Computed properties of NaCaNi4In4 (P-1)

NaCaNi4In4 was modelled from SrNi2In2 (C2/m) by replacing Sr by Na, then replacing 50% of the Na by Ca in an ordered pattern.

The geometry is from r2SCAN (our DFT code, 500 eV cutoff) under symmetry constraints. Values from the hybrid HSE06 (our DFT code) and the machine-learned potential PET-OMat-S follow a separate relaxation.

Computing times, on virtual CPUs of a shared AMD EPYC server
Method | k-points | One run
r2SCAN (our DFT code) | 6×5×5 | 2.1 min on 1 CPU
r2SCAN+rVV10 (our DFT code) | 6×5×5 | 74 s on 1 CPU
HSE06 (our DFT code) | 6×5×5 | 81 s on 6 CPUs
HISS (our DFT code) | 6×5×5 | 85 s on 6 CPUs
PET-OMat-S | n/a | under 1 s on 1 CPU
One run is the wall time to compute the 10-atom cell from scratch, at fixed geometry with those k-points, plus any analysis of its bands, orbitals and charges, which differs between methods.

The properties listed below are for a state with no moment on Ni. HSE06 tends to make a metal's bands too wide and its moments too large, so a GGA is often nearer to measurement. The density of states is a broadened average over interpolated bands, and can be 20% or more from the value at the Fermi level itself.

data_NaCaNi4In4
_symmetry_space_group_name_H-M 'P-1'
_symmetry_Int_Tables_number 2
_cell_length_a 5.552
_cell_length_b 6.351
_cell_length_c 6.351
_cell_angle_alpha 102.47
_cell_angle_beta 93.55
_cell_angle_gamma 112.84
loop_
_atom_site_label
_atom_site_fract_x
_atom_site_fract_y
_atom_site_fract_z
Ni1 0.4714 0.4257 0.3087
Ni2 0.526 0.0722 0.1903
Ca1 0 0 0
Na1 0 0.5 0.5
In1 0.2965 0.6118 0.036
In2 0.2985 0.1136 0.5358

Property | Method and value
Formation energy (eV/atom) | r2SCAN gives −0.151, HSE06 gives −0.134, PET-OMat-S gives −0.138
Volume per atom (Å³) | r2SCAN gives 19.89, HSE06 gives 20.01, PET-OMat-S gives 20.41
Bulk modulus (GPa) | r2SCAN gives 66, HSE06 gives 62, PET-OMat-S gives 58
Density of states within 0.4 eV of E_F (states/eV per atom) | r2SCAN gives 0.59, HSE06 gives 0.40

It has no band gap in r2SCAN. It has none in HSE06 or HISS either. GAM in the program VASP disagrees on the formation energy, giving 0.132 eV/atom.

At 0 K, PBEsol in our DFT code finds no imaginary vibration at the zone centre.